Relaxed structures: Co2PtNiSi2

In Co2PtNiSi2, every Ni atom was replaced by Ti or Pd. Each began in the structure of Co2PtNiSi2, and the atoms and the lattice relaxed within its symmetry.

Co2PtNiSi2 (P-4m2), relaxed in LDA (GPAW):
{"group": "P-4m2", "cell": {"a": 3.754, "c": 5.309}, "sites": [["Co", "1b", 0.5, 0.5, 0], ["Co", "1d", 0, 0, 0.5], ["Ni", "1a", 0, 0, 0], ["Pt", "1c", 0.5, 0.5, 0.5], ["Si", "2g", 0, 0.5, 0.7644]]}

Co2PtNiSi2 (P-4m2), relaxed in OFR2 (VASP):
{"group": "P-4m2", "cell": {"a": 3.781, "c": 5.342}, "sites": [["Co", "1b", 0.5, 0.5, 0], ["Co", "1d", 0, 0, 0.5], ["Ni", "1a", 0, 0, 0], ["Pt", "1c", 0.5, 0.5, 0.5], ["Si", "2g", 0, 0.5, 0.7635]]}

Co2PtNiSi2 (P-4m2), relaxed in rSCAN (VASP):
{"group": "P-4m2", "cell": {"a": 3.79, "c": 5.354}, "sites": [["Co", "1b", 0.5, 0.5, 0], ["Co", "1d", 0, 0, 0.5], ["Ni", "1a", 0, 0, 0], ["Pt", "1c", 0.5, 0.5, 0.5], ["Si", "2g", 0, 0.5, 0.7633]]}

Co2PtNiSi2 (P-4m2), relaxed in HSE06 (VASP):
{"group": "P-4m2", "cell": {"a": 3.772, "c": 5.328}, "sites": [["Co", "1b", 0.5, 0.5, 0], ["Co", "1d", 0, 0, 0.5], ["Ni", "1a", 0, 0, 0], ["Pt", "1c", 0.5, 0.5, 0.5], ["Si", "2g", 0, 0.5, 0.7627]]}

Co2PtTiSi2 (P-4m2), unstable to distortion according to a learned potential, relaxed in PBEsol (VASP):
{"group": "P-4m2", "cell": {"a": 3.899, "c": 5.557}, "sites": [["Co", "1b", 0.5, 0.5, 0], ["Co", "1d", 0, 0, 0.5], ["Pt", "1c", 0.5, 0.5, 0.5], ["Si", "2g", 0, 0.5, 0.7313], ["Ti", "1a", 0, 0, 0]]}

Co2PtTiSi2 (P-4m2), unstable to distortion according to a learned potential, relaxed in LDA (GPAW):
{"group": "P-4m2", "cell": {"a": 3.876, "c": 5.505}, "sites": [["Co", "1b", 0.5, 0.5, 0], ["Co", "1d", 0, 0, 0.5], ["Pt", "1c", 0.5, 0.5, 0.5], ["Si", "2g", 0, 0.5, 0.7323], ["Ti", "1a", 0, 0, 0]]}

Co2PtTiSi2 (P-4m2), unstable to distortion according to a learned potential, relaxed in OFR2 (VASP):
{"group": "P-4m2", "cell": {"a": 3.899, "c": 5.573}, "sites": [["Co", "1b", 0.5, 0.5, 0], ["Co", "1d", 0, 0, 0.5], ["Pt", "1c", 0.5, 0.5, 0.5], ["Si", "2g", 0, 0.5, 0.731], ["Ti", "1a", 0, 0, 0]]}

Co2PtTiSi2 (P-4m2), unstable to distortion according to a learned potential, relaxed in rSCAN (VASP):
{"group": "P-4m2", "cell": {"a": 3.908, "c": 5.597}, "sites": [["Co", "1b", 0.5, 0.5, 0], ["Co", "1d", 0, 0, 0.5], ["Pt", "1c", 0.5, 0.5, 0.5], ["Si", "2g", 0, 0.5, 0.7302], ["Ti", "1a", 0, 0, 0]]}

Co2PtPdSi2 (P-4m2), relaxed in r2SCAN (VASP):
{"group": "P-4m2", "cell": {"a": 3.864, "c": 5.46}, "sites": [["Co", "1b", 0.5, 0.5, 0], ["Co", "1d", 0, 0, 0.5], ["Pd", "1a", 0, 0, 0], ["Pt", "1c", 0.5, 0.5, 0.5], ["Si", "2g", 0, 0.5, 0.749]]}

Co2PtPdSi2 (P-4m2), relaxed in LDA (GPAW):
{"group": "P-4m2", "cell": {"a": 3.825, "c": 5.408}, "sites": [["Co", "1b", 0.5, 0.5, 0], ["Co", "1d", 0, 0, 0.5], ["Pd", "1a", 0, 0, 0], ["Pt", "1c", 0.5, 0.5, 0.5], ["Si", "2g", 0, 0.5, 0.7504]]}

Co2PtPdSi2 (P-4m2), relaxed in OFR2 (VASP):
{"group": "P-4m2", "cell": {"a": 3.853, "c": 5.445}, "sites": [["Co", "1b", 0.5, 0.5, 0], ["Co", "1d", 0, 0, 0.5], ["Pd", "1a", 0, 0, 0], ["Pt", "1c", 0.5, 0.5, 0.5], ["Si", "2g", 0, 0.5, 0.7497]]}

Co2PtPdSi2 (P-4m2), relaxed in rSCAN (VASP):
{"group": "P-4m2", "cell": {"a": 3.865, "c": 5.461}, "sites": [["Co", "1b", 0.5, 0.5, 0], ["Co", "1d", 0, 0, 0.5], ["Pd", "1a", 0, 0, 0], ["Pt", "1c", 0.5, 0.5, 0.5], ["Si", "2g", 0, 0.5, 0.749]]}

Co2PtPdSi2 (P-4m2), relaxed in HSE06 (VASP):
{"group": "P-4m2", "cell": {"a": 3.841, "c": 5.448}, "sites": [["Co", "1b", 0.5, 0.5, 0], ["Co", "1d", 0, 0, 0.5], ["Pd", "1a", 0, 0, 0], ["Pt", "1c", 0.5, 0.5, 0.5], ["Si", "2g", 0, 0.5, 0.749]]}

Co2PtTiSi2 (P-4m2), held on the lattice of Co2PtNiSi2, relaxed in r2SCAN (VASP):
{"group": "P-4m2", "cell": {"a": 3.79, "c": 5.354}, "sites": [["Co", "1b", 0.5, 0.5, 0], ["Co", "1d", 0, 0, 0.5], ["Pt", "1c", 0.5, 0.5, 0.5], ["Si", "2g", 0, 0.5, 0.7347], ["Ti", "1a", 0, 0, 0]]}

Co2PtTiSi2 (P-4m2), held on the lattice of Co2PtNiSi2, relaxed in PBEsol (VASP):
{"group": "P-4m2", "cell": {"a": 3.781, "c": 5.342}, "sites": [["Co", "1b", 0.5, 0.5, 0], ["Co", "1d", 0, 0, 0.5], ["Pt", "1c", 0.5, 0.5, 0.5], ["Si", "2g", 0, 0.5, 0.736], ["Ti", "1a", 0, 0, 0]]}

Co2PtTiSi2 (P-4m2), held on the lattice of Co2PtNiSi2, relaxed in LDA (GPAW):
{"group": "P-4m2", "cell": {"a": 3.754, "c": 5.309}, "sites": [["Co", "1b", 0.5, 0.5, 0], ["Co", "1d", 0, 0, 0.5], ["Pt", "1c", 0.5, 0.5, 0.5], ["Si", "2g", 0, 0.5, 0.7368], ["Ti", "1a", 0, 0, 0]]}

Co2PtTiSi2 (P-4m2), held on the lattice of Co2PtNiSi2, relaxed in OFR2 (VASP):
{"group": "P-4m2", "cell": {"a": 3.781, "c": 5.342}, "sites": [["Co", "1b", 0.5, 0.5, 0], ["Co", "1d", 0, 0, 0.5], ["Pt", "1c", 0.5, 0.5, 0.5], ["Si", "2g", 0, 0.5, 0.7357], ["Ti", "1a", 0, 0, 0]]}

Co2PtTiSi2 (P-4m2), held on the lattice of Co2PtNiSi2, relaxed in rSCAN (VASP):
{"group": "P-4m2", "cell": {"a": 3.79, "c": 5.354}, "sites": [["Co", "1b", 0.5, 0.5, 0], ["Co", "1d", 0, 0, 0.5], ["Pt", "1c", 0.5, 0.5, 0.5], ["Si", "2g", 0, 0.5, 0.7349], ["Ti", "1a", 0, 0, 0]]}
